Crystal record: Zr6TiBi2 (P-62m)

The starting structure is a calculated one from the Open Quantum Materials Database.

The geometry is from r2SCAN (our DFT code, 500 eV cutoff) under symmetry constraints. Single-point runs followed with TM (VASP). Values from PBEsol (our DFT code) and the machine-learned potential PET-OMAD-S follow a separate relaxation.

Computing times, on virtual CPUs of a shared AMD EPYC server
Method | k-points | One run
r2SCAN (our DFT code) | 5×5×9 | 77 s on 1 CPU
r2SCAN (VASP) | 5×5×9 | not given
PBEsol (our DFT code) | 5×5×9 | 68 s on 1 CPU
r2SCAN+SOC (our DFT code) | 5×5×9 | 65 s on 4 CPUs
TM (VASP) | 5×5×9 | not given
HSE06 (our DFT code) | 5×5×9 | 1.7 min on 8 CPUs
HSEsol (our DFT code) | 5×5×9 | 84 s on 8 CPUs
PET-OMAD-S | n/a | under 1 s on 1 CPU
PBEsol+DMFT (w2dynamics) | 8×6×6 | not given
One run is the wall time to compute the 9-atom cell from scratch, at fixed geometry with those k-points, plus any analysis of its bands, orbitals and charges, which differs between methods. DMFT's k-points and times are for primitive cells, which can have fewer atoms, and one run covers its bands and all the iterations of its loop.

TM is Tao and Mo's meta-GGA, which comes from an expansion of the density matrix. The density of states is a broadened average over interpolated bands, and can be 20% or more from the value at the Fermi level itself. The k-mesh alone can make changes of about 3% in the density of states, so its trend here is hardly resolved.

The crystal is hexagonal (P-62m). Its primitive cell in POSCAR format:
Zr6TiBi2
1.0
3.9192 -6.7882 0
3.9192 6.7882 0
0 0 3.9303
Ti Zr Bi
1 6 2
Direct
0 0 0
0.395 0 0
0.605 0.605 0
0 0.395 0
0.7597 0 0.5
0.2403 0.2403 0.5
0 0.7597 0.5
0.3333 0.6667 0.5
0.6667 0.3333 0.5

At 0 K, PBEsol finds no imaginary vibration at the zone centre.

Property | Method and value
Formation energy (eV/atom) | r2SCAN gives −0.301, PBEsol gives −0.277, PET-OMAD-S gives −0.299
Bulk modulus (GPa) | PBEsol gives 101, PET-OMAD-S gives 93
Density of states within 0.4 eV of E_F (states/eV per atom) | r2SCAN gives 0.74, PBEsol gives 0.82, TM gives 0.81
Shear modulus (GPa) | PBEsol gives 43, PET-OMAD-S gives 38

The hybrid HSEsol in our DFT code disagrees on the density of states within 0.4 eV of E_F, giving 0.53 states/eV per atom.